Relaxed structures: ZrO2

One point defect at a time was put into ZrO2: O vacancy; Zr vacancy; Zr interstitial. The perfect cell has 24 atoms. Its lattice was held, and the atoms relaxed.

A neutral O vacancy in ZrO2 (Pbcn), 24-atom cell, relaxed in PBE (Quantum ESPRESSO):
23
Lattice="-5.2739 0 4.99 -5.2739 0 -4.99 0 -5.8016 -4.99" pbc="T T T"
O -4.903 -5.248 -8.817
O -5.684 -3.524 -6.392
O -8.325 -5.166 -6.052
O -3.02 -5.196 -6.117
Zr -6.564 -4.688 -4.95
Zr -1.31 -4.741 -4.991
O -4.856 -5.186 -3.866
O -2.28 -3.49 -3.66
O -7.55 -3.488 -3.625
Zr -9.226 -3.976 -2.494
Zr -3.954 -3.974 -2.501
Zr -6.588 -1.809 -2.492
Zr -1.315 -1.837 -2.503
O -5.68 -3.52 -1.4
O -8.312 -2.3 -1.36
O -3.027 -2.292 -1.379
O -5.671 -0.615 -1.117
Zr -9.195 -1.055 -0.016
Zr -3.953 -1.079 -0.017
O -7.505 -0.599 1.139
O -2.242 -0.614 1.119
O -4.888 -2.304 1.352
O -5.651 -0.635 3.875

A neutral Zr vacancy in ZrO2 (Pbcn), 24-atom cell, spin-polarized, relaxed in PBE (Quantum ESPRESSO):
23
Lattice="-5.2739 0 4.99 -5.2739 0 -4.99 0 -5.8016 -4.99" pbc="T T T"
O -4.888 -5.254 -8.757
O -8.297 -5.254 -6.213
O -5.53 -3.48 -6.213
O -2.985 -5.196 -6.106
Zr -6.628 -4.677 -5.048
Zr -1.283 -4.677 -4.932
O -4.926 -5.196 -3.874
O -2.381 -3.48 -3.767
O -4.903 -2.285 -3.584
O -7.462 -3.537 -3.549
Zr -3.901 -3.959 -2.56
Zr -6.592 -1.792 -2.495
Zr -9.284 -3.959 -2.43
O -5.722 -3.537 -1.441
O -8.282 -2.285 -1.406
O -3.248 -2.526 -1.1
O -5.722 -0.591 -1.095
Zr -9.229 -1.172 0
Zr -3.955 -0.934 0
O -4.663 -2.526 1.1
O -2.189 -0.591 1.095
O -7.674 -0.436 1.144
O -5.511 -0.436 3.846

A neutral Zr interstitial in ZrO2 (Pbcn), 24-atom cell, spin-polarized, relaxed in PBE (Quantum ESPRESSO):
25
Lattice="-5.2739 0 4.99 -5.2739 0 -4.99 0 -5.8016 -4.99" pbc="T T T"
O -4.899 -5.188 -8.786
O -5.669 -3.53 -6.383
O -3.012 -5.188 -6.184
O -8.324 -5.154 -6.069
Zr -1.318 -4.797 -4.99
Zr -6.592 -4.7 -4.99
O -4.86 -5.154 -3.911
O -2.233 -3.529 -3.659
O -7.516 -3.53 -3.597
O -4.926 -2.316 -3.648
Zr -9.229 -3.926 -2.495
Zr -3.955 -3.793 -2.495
Zr -6.599 -1.942 -2.466
Zr -1.312 -1.942 -2.524
O -5.678 -3.529 -1.331
O -2.985 -2.316 -1.342
O -8.318 -2.326 -1.21
O -5.767 -0.561 -1.188
Zr -4.009 -0.994 -0.235
Zr -9.176 -0.994 0.235
O -2.254 -0.637 1.082
O -4.867 -2.326 1.21
O -7.418 -0.561 1.188
Zr -3.955 -0.775 2.495
O -5.657 -0.637 3.908
